Relaxed structures: CdZnSnGeO6

In CdZnSnGeO6, one Sn atom in 4 was replaced by Al or Sb. All runs used one cell of 40 atoms, in which the atoms and the lattice relaxed.

Al substituting for Sn in CdZnSnGeO6 (R3), 1 in 4, spin-polarized, relaxed in PBE:
{"group": "R3", "cell": {"a": 10.543, "c": 15.053}, "sites": [["Al", "3a", 0, 0, 0.8388], ["Cd", "3a", 0, 0, 0.3704], ["Cd", "9b", 0.1685, 0.339, 0.698], ["Ge", "3a", 0, 0, 0.1616], ["Ge", "9b", 0.1702, 0.3444, 0.491], ["O", "9b", 0.0001, 0.3523, 0.2438], ["O", "9b", 0.0045, 0.8528, 0.2465], ["O", "9b", 0.0058, 0.6906, 0.4329], ["O", "9b", 0.0079, 0.1981, 0.4304], ["O", "9b", 0.0181, 0.8314, 0.5806], ["O", "9b", 0.0225, 0.1633, 0.0999], ["O", "9b", 0.1563, 0.0163, 0.7641], ["O", "9b", 0.1707, 0.149, 0.9055], ["Sn", "9b", 0.1688, 0.8306, 0.1788], ["Zn", "3a", 0, 0, 0.6304], ["Zn", "9b", 0.0064, 0.508, 0.5948]]}

Sb substituting for Sn in CdZnSnGeO6 (R3), 1 in 4, relaxed in PBE:
{"group": "R3", "cell": {"a": 10.658, "c": 15.584}, "sites": [["Cd", "3a", 0, 0, 0.3646], ["Cd", "9b", 0.1666, 0.8327, 0.6983], ["Ge", "3a", 0, 0, 0.1614], ["Ge", "9b", 0.0024, 0.501, 0.1613], ["O", "9b", 0.0058, 0.1904, 0.4347], ["O", "9b", 0.0061, 0.3572, 0.2444], ["O", "9b", 0.0063, 0.8551, 0.2449], ["O", "9b", 0.0072, 0.6886, 0.4364], ["O", "9b", 0.0151, 0.1604, 0.1029], ["O", "9b", 0.0166, 0.827, 0.5777], ["O", "9b", 0.1681, 0.0218, 0.7708], ["O", "9b", 0.1752, 0.6844, 0.5776], ["Sb", "3a", 0, 0, 0.8431], ["Sn", "9b", 0.0007, 0.5005, 0.8422], ["Zn", "3a", 0, 0, 0.5873], ["Zn", "9b", 0.1662, 0.3354, 0.9231]]}
